Computed properties of Y4Ag4Se3STe4 (Pm)

Y4Ag4Se3STe4 was derived from YAgSeTe (R-3m) by replacing 25% of the Se by S in an ordered pattern.

The geometry is from HSE06 (our DFT code, 420 eV cutoff) under symmetry constraints. Values from r2SCAN (our DFT code) and the machine-learned potential MACE-MPA-0 follow a separate relaxation.

Computing times, on virtual CPUs of a shared AMD EPYC server
Method | k-points | One run
HSE06 (our DFT code) | 6×4×2 | 2 min on 6 CPUs
r2SCAN (our DFT code) | 6×4×2 | 80 s on 2 CPUs
r2SCAN+D3(BJ) (our DFT code) | 6×4×2 | 51 s on 2 CPUs
B3LYP (VASP) | 3×2×1 | not given
MACE-MPA-0 | n/a | under 1 s on 1 CPU
One run is the wall time to compute the 16-atom cell from scratch, at fixed geometry with those k-points, plus any analysis of its bands, orbitals and charges, which differs between methods.

Spin-orbit coupling is left out of the properties listed below, though the crystal holds Te. The formation energy's elemental references include the S8 molecule.

The crystal is monoclinic (Pm). Its primitive cell in extended XYZ format, in Å:
16
Lattice="4.5915 0 0 0 -7.9735 0.0035 0 2.663 -11.757" pbc="T T T"
S 0 -5.323 -1.06
Se 2.296 -1.317 -1.064
Se 2.296 -3.98 -10.718
Se 0 -0.005 -10.712
Y 2.296 1.329 -9.86
Y 0 -2.65 -9.915
Y 0 -2.74 -1.865
Y 2.296 -6.569 -1.857
Ag 0 -5.348 -5.05
Ag 2.296 -1.294 -5.042
Ag 2.296 -3.98 -6.705
Ag 0 0.006 -6.688
Te 0 -5.307 -7.91
Te 2.296 -1.332 -7.904
Te 2.296 -3.984 -3.849
Te 0 0.009 -3.829

Property | HSE06 | r2SCAN | MACE-MPA-0
Band gap (eV) | 2.33 | 1.91 | n/a
Formation energy (eV/atom) | −1.298 | −1.282 | −1.106
Volume per atom (Å³) | 26.90 | 26.95 | 27.39
Bulk modulus (GPa) | n/a | n/a | 51
Harmonic-mean electron mass (m_e) | n/a | 0.597 | n/a

In HSE06 the gap is nearly direct in this ordered cell.

At 0 K, PBEsol in our DFT code finds no imaginary vibration at the zone centre. Its HSE06 energy of mixing from YAgSeTe and YAgSTe in the R-3m structure is +4 meV/atom.